Monoclinic Ca2AgBiTe4 from first principles

Ca2AgBiTe4 was derived from Ca2AgBiSe4 (P2/m) by replacing Se by Te.

Method
Structure relaxed by r2SCAN in the program VASP. Also run on that structure: the hybrid HSE06 (VASP). Relaxed separately: PBEsol (GPAW) and the machine-learned potential PET-MAD-S 1.6.

Computing times, on virtual CPUs of a shared Intel Xeon server
Method | k-points | One run
r2SCAN (VASP) | 4×6×4 | not given
PBEsol (GPAW) | 4×6×4 | 3.3 min on 2 CPUs
SCAN (VASP) | 4×6×4 | not given
HSE06 (VASP) | 2×4×2 | not given
sX-LDA (VASP) | 2×4×2 | not given
PET-MAD-S 1.6 | n/a | under 1 s on 1 CPU
One run is the wall time to compute the 8-atom cell from scratch, at fixed geometry with those k-points, plus any analysis of its bands, orbitals and charges, which differs between methods.

A machine-learned potential finds that this structure, once disturbed, distorts and gains at least 7 meV per atom. Spin-orbit coupling is left out of the properties listed below, though the crystal holds Bi and Te.

Structure
Monoclinic, P2/m (No. 10), with a = 7.717 Å, b = 4.481 Å, c = 7.748 Å, β = 109.5°
Ca 1e (1/2, 1/2, 0), 1g (1/2, 0, 1/2)
Te 2m (0.244, 0, 0.750), 2n (0.240, 1/2, 0.244)
Ag 1a (0, 0, 0)
Bi 1f (0, 1/2, 1/2)

Ca has 6 Te at 3.18 to 3.21 Å; Ag has 6 Te at 3.11 to 3.12 Å; Bi has 6 Te at 3.14 Å.

Properties
Property | r2SCAN | HSE06 | PBEsol | PET-MAD-S 1.6
Band gap (eV) | 0.75 | 1.07 | 0.36 | n/a
Formation energy (eV/atom) | −0.956 | n/a | −0.781 | −0.967
Volume per atom (Å³) | 31.56 | n/a | 30.12 | 31.52
Bulk modulus (GPa) | 44 | n/a | 47 | 42
Harmonic-mean hole mass (m_e) | 0.35 | n/a | 0.26 | n/a
Shear modulus (GPa) | 21 | n/a | 21 | 18
Debye temperature from elasticity (K) | 197 | n/a | 196 | 183

In r2SCAN the gap is nearly direct; the valence edge is mainly Te p and Ag d.

Stability
At 0 K, PET-MAD-S 1.6 finds no imaginary vibration in a supercell of 16 atoms.